Relaxed structures: N2O

Shear strain was applied to N2O between [001] and [100]. The strain is the decrease of the right angle between them, in hundredths of a radian. Only the atoms relaxed in the strained cells.

N2O (Pnma), relaxed in HSE06+D3 (VASP):
{"group": "Pnma", "cell": {"a": 6.098, "b": 5.77, "c": 5.476}, "sites": [["N", "4c", 0.1409, 0.25, 0.8876], ["N", "4c", 0.1463, 0.25, 0.0929], ["O", "4c", 0.1507, 0.25, 0.3097]]}

N2O (Pnma), relaxed in rev-vdW-DF2 (VASP):
{"group": "Pnma", "cell": {"a": 5.995, "b": 5.601, "c": 5.453}, "sites": [["N", "4c", 0.1347, 0.25, 0.8859], ["N", "4c", 0.1388, 0.25, 0.0949], ["O", "4c", 0.1419, 0.25, 0.3147]]}

N2O (Pnma), relaxed in r2SCAN+D3(BJ) (VASP):
{"group": "Pnma", "cell": {"a": 5.866, "b": 5.472, "c": 5.38}, "sites": [["N", "4c", 0.1306, 0.25, 0.887], ["N", "4c", 0.1322, 0.25, 0.0977], ["O", "4c", 0.1325, 0.25, 0.3194]]}

N2O (Pnma), relaxed in LDA (SIESTA):
{"group": "Pnma", "cell": {"a": 5.825, "b": 5.252, "c": 5.019}, "sites": [["N", "4c", 0.0832, 0.25, 0.8271], ["N", "4c", 0.1403, 0.25, 0.0487], ["O", "4c", 0.196, 0.25, 0.2785]]}

N2O (Pnma), +1.12% shear strain between [001] and [100], relaxed in HSE06+D3 (VASP):
{"group": "P2_1/m", "cell": {"a": 5.469, "b": 5.776, "c": 6.103, "beta": 90.64}, "sites": [["N", "2e", 0.0941, 0.25, 0.8534], ["N", "2e", 0.1113, 0.75, 0.1415], ["N", "2e", 0.3887, 0.75, 0.6398], ["N", "2e", 0.4057, 0.25, 0.3541], ["O", "2e", 0.1886, 0.25, 0.3488], ["O", "2e", 0.3111, 0.25, 0.8495]]}

N2O (Pnma), +1.12% shear strain between [001] and [100], relaxed in rev-vdW-DF2 (VASP):
{"group": "P2_1/m", "cell": {"a": 5.453, "b": 5.601, "c": 5.996, "beta": 90.64}, "sites": [["N", "2e", 0.0947, 0.25, 0.8609], ["N", "2e", 0.1143, 0.75, 0.1356], ["N", "2e", 0.3862, 0.75, 0.6339], ["N", "2e", 0.4047, 0.25, 0.3615], ["O", "2e", 0.1848, 0.25, 0.3578], ["O", "2e", 0.3145, 0.25, 0.8585]]}

N2O (Pnma), +1.12% shear strain between [001] and [100], relaxed in r2SCAN+D3(BJ) (VASP):
{"group": "P2_1/m", "cell": {"a": 5.379, "b": 5.467, "c": 5.868, "beta": 90.64}, "sites": [["N", "2e", 0.0969, 0.25, 0.8674], ["N", "2e", 0.1139, 0.75, 0.1315], ["N", "2e", 0.388, 0.75, 0.6299], ["N", "2e", 0.4012, 0.25, 0.3681], ["O", "2e", 0.1795, 0.25, 0.3672], ["O", "2e", 0.3185, 0.25, 0.8678]]}

N2O (Pnma), +1.12% shear strain between [001] and [100], relaxed in LDA (SIESTA):
{"group": "P2_1/m", "cell": {"a": 5.142, "b": 5.158, "c": 5.59, "beta": 90.64}, "sites": [["N", "2e", 0.0948, 0.25, 0.87], ["N", "2e", 0.131, 0.75, 0.1308], ["N", "2e", 0.372, 0.75, 0.6299], ["N", "2e", 0.4022, 0.25, 0.3706], ["O", "2e", 0.1689, 0.25, 0.3719], ["O", "2e", 0.3281, 0.25, 0.8721]]}

N2O (Pnma), +2.25% shear strain between [001] and [100], relaxed in HSE06+D3 (VASP):
{"group": "P2_1/m", "cell": {"a": 5.47, "b": 5.776, "c": 6.103, "beta": 91.29}, "sites": [["N", "2e", 0.0876, 0.25, 0.8534], ["N", "2e", 0.1179, 0.75, 0.1419], ["N", "2e", 0.3944, 0.75, 0.6389], ["N", "2e", 0.3999, 0.25, 0.355], ["O", "2e", 0.1827, 0.25, 0.3494], ["O", "2e", 0.3045, 0.25, 0.8499]]}

N2O (Pnma), +2.25% shear strain between [001] and [100], relaxed in rev-vdW-DF2 (VASP):
{"group": "P2_1/m", "cell": {"a": 5.453, "b": 5.601, "c": 5.997, "beta": 91.29}, "sites": [["N", "2e", 0.0945, 0.25, 0.8606], ["N", "2e", 0.1144, 0.75, 0.1364], ["N", "2e", 0.3862, 0.75, 0.6331], ["N", "2e", 0.4047, 0.25, 0.3618], ["O", "2e", 0.1848, 0.25, 0.3574], ["O", "2e", 0.3144, 0.25, 0.8589]]}

N2O (Pnma), +2.25% shear strain between [001] and [100], relaxed in r2SCAN+D3(BJ) (VASP):
{"group": "P2_1/m", "cell": {"a": 5.379, "b": 5.467, "c": 5.869, "beta": 91.29}, "sites": [["N", "2e", 0.088, 0.25, 0.867], ["N", "2e", 0.1228, 0.75, 0.1319], ["N", "2e", 0.3913, 0.25, 0.3687], ["N", "2e", 0.3979, 0.75, 0.6296], ["O", "2e", 0.1696, 0.25, 0.368], ["O", "2e", 0.3096, 0.25, 0.8676]]}

N2O (Pnma), +3.38% shear strain between [001] and [100], relaxed in HSE06+D3 (VASP):
{"group": "P2_1/m", "cell": {"a": 5.47, "b": 5.776, "c": 6.104, "beta": 91.94}, "sites": [["N", "2e", 0.0829, 0.25, 0.8525], ["N", "2e", 0.1225, 0.75, 0.1427], ["N", "2e", 0.3943, 0.25, 0.3548], ["N", "2e", 0.4, 0.75, 0.6382], ["O", "2e", 0.1771, 0.25, 0.3483], ["O", "2e", 0.2998, 0.25, 0.849]]}

N2O (Pnma), +3.38% shear strain between [001] and [100], relaxed in rev-vdW-DF2 (VASP):
{"group": "P2_1/m", "cell": {"a": 5.454, "b": 5.601, "c": 5.997, "beta": 91.94}, "sites": [["N", "2e", 0.0941, 0.25, 0.8601], ["N", "2e", 0.1148, 0.75, 0.1376], ["N", "2e", 0.3864, 0.75, 0.6319], ["N", "2e", 0.4044, 0.25, 0.3624], ["O", "2e", 0.1844, 0.25, 0.3572], ["O", "2e", 0.3139, 0.25, 0.8592]]}

N2O (Pnma), +3.38% shear strain between [001] and [100], relaxed in r2SCAN+D3(BJ) (VASP):
{"group": "P2_1/m", "cell": {"a": 5.38, "b": 5.467, "c": 5.869, "beta": 91.94}, "sites": [["N", "2e", 0.0847, 0.25, 0.8663], ["N", "2e", 0.1261, 0.75, 0.1329], ["N", "2e", 0.3888, 0.25, 0.3687], ["N", "2e", 0.4004, 0.75, 0.6292], ["O", "2e", 0.1671, 0.25, 0.3674], ["O", "2e", 0.3063, 0.25, 0.8672]]}
